Computed properties of Fe2Rh3Pt2Ni (Amm2)

This crystal was built from Fe2Co3Pt2Ni (Amm2; itself made from CoFe by substitution) by replacing Co by Rh.

We optimised the atoms and lattice with plane-wave PBEsol in VASP, keeping the symmetry. We then ran r2SCAN (VASP) on the result. For comparison we relaxed it with the machine-learned potential PET-OMat-S.

Computing times, on virtual CPUs of a shared AMD EPYC server
Method | k-points | One run
PBEsol (VASP) | 14×8×8 | not given
r2SCAN (VASP) | 14×8×8 | not given
PET-OMat-S | n/a | under 1 s on 1 CPU
PBEsol+DMFT (w2dynamics) | 12×8×8 | 22 min on 16 CPUs
One run is the wall time to compute the 8-atom cell from scratch, at fixed geometry with those k-points, plus any analysis of its bands, orbitals and charges, which differs between methods. DMFT's k-points and times are for primitive cells, which can have fewer atoms, and one run covers its bands and all the iterations of its loop.

The cell's proportions changed by 25% as it relaxed. The density of states is a broadened average over interpolated bands, and can be 20% or more from the value at the Fermi level itself. The spins were started parallel, and another order may lie lower.

Property | Method and value
Formation energy (eV/atom) | PBEsol gives −0.025, PET-OMat-S gives −0.044
Spin moment per atom (μB) | PBEsol gives 0.74, r2SCAN gives 1.17
Volume per atom (Å³) | PBEsol gives 13.01, PET-OMat-S gives 13.60
Bulk modulus (GPa) | PET-OMat-S gives 143
Density of states at E_F (states/eV per atom) | PBEsol gives 1.43, r2SCAN gives 1.07

It has no band gap in PBEsol, and the states at the Fermi level are mainly Rh d and Fe d. Dynamical mean-field theory (PBEsol+DMFT in w2dynamics; U = 6.6 eV and J = 0.82 eV on Fe d; U = 8.5 eV and J = 0.93 eV on Ni d; U = 4.5 eV and J = 0.67 eV on Rh d) describes the paramagnet at 600 K. Such results depend on U and J. The paramagnet is a bad metal, in which d electrons of Fe scatter too strongly to form quasiparticles, so it has no mass enhancement. It has unscreened d moments of up to 2.2 μB.

At 0 K, PET-OMat-S finds no imaginary vibration in a supercell of 32 atoms.

data_Fe2Rh3Pt2Ni
_symmetry_space_group_name_H-M 'Amm2'
_symmetry_Int_Tables_number 38
_cell_length_a 2.669
_cell_length_b 5.328
_cell_length_c 14.641
_cell_angle_alpha 90
_cell_angle_beta 90
_cell_angle_gamma 90
loop_
_atom_site_label
_atom_site_fract_x
_atom_site_fract_y
_atom_site_fract_z
Fe1 0 0.2558 0.4978
Rh1 0.5 0 0.6164
Rh2 0.5 0 0.1156
Rh3 0.5 0 0.3849
Ni1 0.5 0 0.8829
Pt1 0 0.2524 0.2523